Relaxed structures: Ta4WMo

Films of Ta4WMo with (110) faces were cut to different thicknesses. Each has the bulk's composition, and bare surfaces. The in-plane lattice was held at the bulk's, and all atoms relaxed.

Ta4WMo (P4/mmm), relaxed in PBEsol:
{"group": "P4/mmm", "cell": {"a": 3.215, "c": 9.774}, "sites": [["Mo", "1d", 0.5, 0.5, 0.5], ["Ta", "2g", 0, 0, 0.3404], ["Ta", "2h", 0.5, 0.5, 0.1612], ["W", "1a", 0, 0, 0]]}

Ta4WMo (P4/mmm), relaxed in r2SCAN+SOC:
{"group": "P4/mmm", "cell": {"a": 3.236, "c": 9.843}, "sites": [["Mo", "1d", 0.5, 0.5, 0.5], ["Ta", "2g", 0, 0, 0.3412], ["Ta", "2h", 0.5, 0.5, 0.1603], ["W", "1a", 0, 0, 0]]}

The (110) surface of Ta4WMo (P4/mmm), 4.5 Å film, relaxed in r2SCAN:
12
Lattice="9.841 0 0 0 4.577 0 0 0 15.2717" pbc="T T F"
Ta 1.532 0 6.594
Mo 4.92 0 6.553
Ta 8.309 0 6.594
W 0 2.288 6.553
Ta 3.389 2.288 6.614
Ta 6.452 2.288 6.614
W 0 0 8.718
Ta 3.389 0 8.658
Ta 6.452 0 8.658
Ta 1.532 2.288 8.677
Mo 4.92 2.288 8.719
Ta 8.309 2.288 8.677

The (110) surface of Ta4WMo (P4/mmm), 4.5 Å film, relaxed in PBEsol:
12
Lattice="9.7739 0 0 0 4.5465 0 0 0 15.2717" pbc="T T F"
Ta 1.547 0 6.584
Mo 4.887 0 6.584
Ta 8.227 0 6.584
W 0 2.273 6.583
Ta 3.342 2.273 6.604
Ta 6.431 2.273 6.604
W 0 0 8.689
Ta 3.342 0 8.668
Ta 6.431 0 8.668
Ta 1.547 2.273 8.687
Mo 4.887 2.273 8.688
Ta 8.227 2.273 8.687

The (110) surface of Ta4WMo (P4/mmm), 6.8 Å film, relaxed in r2SCAN:
18
Lattice="9.841 0 0 0 4.577 0 0 0 17.5433" pbc="T T F"
Ta 1.547 0 6.538
Mo 4.92 0 6.529
Ta 8.293 0 6.538
W 0 2.288 6.541
Ta 3.365 2.288 6.558
Ta 6.476 2.288 6.558
W 0 0 8.772
Ta 3.342 0 8.772
Ta 6.499 0 8.772
Ta 1.595 2.288 8.772
Mo 4.92 2.288 8.772
Ta 8.246 2.288 8.772
Ta 1.547 0 11.005
Mo 4.92 0 11.014
Ta 8.293 0 11.005
W 0 2.288 11.002
Ta 3.365 2.288 10.985
Ta 6.476 2.288 10.985

The (110) surface of Ta4WMo (P4/mmm), 6.8 Å film, relaxed in PBEsol:
18
Lattice="9.7739 0 0 0 4.5465 0 0 0 17.5433" pbc="T T F"
Ta 1.554 0 6.543
Ta 8.22 0 6.543
Mo 4.887 0 6.554
W 0 2.273 6.562
Ta 3.33 2.273 6.56
Ta 6.444 2.273 6.56
W 0 0 8.772
Ta 3.313 0 8.772
Ta 6.461 0 8.772
Ta 1.59 2.273 8.772
Mo 4.887 2.273 8.772
Ta 8.184 2.273 8.772
Ta 1.554 0 11.001
Mo 4.887 0 10.989
Ta 8.22 0 11.001
W 0 2.273 10.982
Ta 3.33 2.273 10.984
Ta 6.444 2.273 10.984

The (110) surface of Ta4WMo (P4/mmm), 9.1 Å film, relaxed in r2SCAN:
24
Lattice="9.841 0 0 0 4.577 0 0 0 19.815" pbc="T T F"
Mo 4.92 0 6.535
Ta 1.546 0 6.567
Ta 8.295 0 6.567
W 0 2.288 6.551
Ta 3.375 2.288 6.586
Ta 6.466 2.288 6.586
W 0 0 8.765
Ta 3.341 0 8.753
Ta 6.5 0 8.753
Ta 1.59 2.288 8.754
Mo 4.92 2.288 8.762
Ta 8.251 2.288 8.754
W 0 2.288 11.05
Ta 1.59 0 11.061
Mo 4.92 0 11.053
Ta 8.251 0 11.061
Ta 3.341 2.288 11.062
Ta 6.5 2.288 11.062
Ta 3.375 0 13.229
Ta 6.466 0 13.229
Ta 1.546 2.288 13.248
Ta 8.295 2.288 13.248
W 0 0 13.264
Mo 4.92 2.288 13.28

The (110) surface of Ta4WMo (P4/mmm), 9.1 Å film, relaxed in PBEsol:
24
Lattice="9.7739 0 0 0 4.5465 0 0 0 19.815" pbc="T T F"
Ta 1.545 0 6.579
Mo 4.887 0 6.569
Ta 8.229 0 6.579
W 0 2.273 6.58
Ta 3.344 2.273 6.599
Ta 6.43 2.273 6.599
W 0 0 8.772
Ta 3.314 0 8.76
Ta 6.46 0 8.76
Ta 1.586 2.273 8.762
Mo 4.887 2.273 8.77
Ta 8.188 2.273 8.762
Mo 4.887 0 11.045
W 0 2.273 11.043
Ta 1.586 0 11.053
Ta 8.188 0 11.053
Ta 3.314 2.273 11.055
Ta 6.46 2.273 11.055
W 0 0 13.235
Ta 3.344 0 13.216
Ta 6.43 0 13.216
Ta 1.545 2.273 13.236
Mo 4.887 2.273 13.246
Ta 8.229 2.273 13.236

The (110) surface of Ta4WMo (P4/mmm), 9.1 Å film, relaxed in r2SCAN+SOC:
24
Lattice="9.8437 0 0 0 4.5758 0 0 0 19.815" pbc="T T F"
Mo 4.922 0 6.533
Ta 1.547 0 6.564
Ta 8.297 0 6.564
W 0 2.288 6.551
Ta 3.378 2.288 6.587
Ta 6.466 2.288 6.587
W 0 0 8.766
Ta 3.343 0 8.753
Ta 6.501 0 8.753
Ta 1.59 2.288 8.754
Mo 4.922 2.288 8.763
Ta 8.253 2.288 8.754
W 0 2.288 11.049
Ta 1.59 0 11.061
Mo 4.922 0 11.051
Ta 8.253 0 11.061
Ta 3.343 2.288 11.062
Ta 6.501 2.288 11.062
Ta 3.378 0 13.228
Ta 6.466 0 13.228
W 0 0 13.264
Ta 1.547 2.288 13.251
Mo 4.922 2.288 13.282
Ta 8.297 2.288 13.251
